Relaxed structures: MgPd2Ag6

Films of MgPd2Ag6 were cut with (001) or (100) faces. Each has the bulk's composition, and bare surfaces. Indices refer to the conventional cell of the ordered crystal (C2/m). The in-plane lattice was held at the bulk's, and all atoms relaxed.

The (100) surface of MgPd2Ag6 (C2/m), 11.5 Å film, relaxed in r2SCAN (VASP):
18
Lattice="4.0035 0 0 0 6.3944 0 0 0 23.9187" pbc="T T F"
Ag 2.002 3.202 6.585
Ag 0 1.285 7.111
Ag 2.002 5.752 7.743
Pd 0 3.836 8.406
Mg 2.002 1.926 9.046
Pd 0 0.069 9.64
Ag 2.002 4.538 10.307
Ag 0 2.594 10.973
Ag 2.002 0.683 11.643
Ag 0 5.195 12.276
Ag 2.002 3.283 12.945
Ag 0 1.339 13.611
Pd 2.002 5.808 14.278
Mg 0 3.951 14.872
Pd 2.002 2.041 15.512
Ag 0 0.125 16.176
Ag 2.002 4.592 16.807
Ag 0 2.675 17.334

The (100) surface of MgPd2Ag6 (C2/m), 11.5 Å film, relaxed in PBEsol (VASP):
18
Lattice="3.9726 0 0 0 6.333 0 0 0 23.9187" pbc="T T F"
Ag 1.986 3.184 6.661
Ag 0 1.288 7.187
Ag 1.986 5.712 7.803
Pd 0 3.832 8.452
Mg 1.986 1.918 9.094
Pd 0 0.058 9.683
Ag 1.986 4.499 10.337
Ag 0 2.574 10.992
Ag 1.986 0.678 11.649
Ag 0 5.143 12.27
Ag 1.986 3.247 12.926
Ag 0 1.321 13.582
Pd 1.986 5.763 14.235
Mg 0 3.902 14.824
Pd 1.986 1.989 15.467
Ag 0 0.109 16.116
Ag 1.986 4.533 16.731
Ag 0 2.637 17.258
